Crystal record: Mg2HgMnTe4 (P3m1)

Mg2HgMnTe4 was derived from Mg2HgZnTe4 (P3m1; itself made from ZnTe by substitution) by replacing Zn by Mn.

Method
The geometry is from HSE06 (VASP, 500 eV cutoff) under symmetry constraints. Values from r2SCAN (VASP) and the machine-learned potential SevenNet-0 follow a separate relaxation.

Computing times, on virtual CPUs of a shared AMD EPYC server
Method | k-points | One run
HSE06 (VASP) | 3×3×1 | not given
r2SCAN (VASP) | 6×6×2 | not given
SCAN (GPAW) | 6×6×2 | 3.6 min on 6 CPUs
M08-SO (VASP) | 4×4×1 | not given
SevenNet-0 | n/a | under 1 s on 1 CPU
One run is the wall time to compute the 8-atom cell from scratch, at fixed geometry with those k-points, plus any analysis of its bands, orbitals and charges, which differs between methods. Semilocal runs correct the energies, forces and stresses of HSE06 (VASP) for a coarse k-mesh, and a single run's time leaves them out.

Spin-orbit coupling is left out of the properties listed below, though the crystal holds Hg and Te. The formation energy's elemental references include antiferromagnetic fcc Mn. The HSE06 k-mesh is coarse, which can put its gap about 0.1 eV off. Bulk Mg2HgMnTe4 was computed with parallel spins. At its relaxed geometry under PBEsol, one antiparallel start ends about 90 meV per magnetic atom lower, so the moment, gap and stability given are not the ground state's.

Structure
Trigonal, P3m1 (No. 156), with a = 4.588 Å, c = 14.885 Å
Mg 1a (0, 0, 0.0019), 1a (0, 0, 0.4956)
Mn 1b (1/3, 2/3, 0.2488)
Te 1a (0, 0, 0.1905), 1b (1/3, 2/3, 0.4351), 1a (0, 0, 0.6845), 1b (1/3, 2/3, 0.9422)
Hg 1b (1/3, 2/3, 0.7513)

Stability
At 0 K, SevenNet-0 finds no imaginary vibration in a supercell of 32 atoms.

Properties
Method | Band gap (eV) | Formation energy (eV/atom) | Spin moment per atom (μB) | Volume per atom (Å³)
HSE06 | 1.47 | −0.761 | 0.62 | 33.92
r2SCAN | 0.90 | −0.711 | 0.62 | 33.81
SevenNet-0 | n/a | −0.519 | n/a | 34.51

In HSE06 the valence edge is mainly Te p; the conduction edge is mainly Hg s and Te s. M08-SO typically makes a semiconductor's gap 1.7 eV too wide. The hybrid M08-SO in the program VASP disagrees on the band gap, giving 2.90 eV. All-electron LDA (VWN) in the program FLEUR disagrees on the band gap, giving 0.23 eV.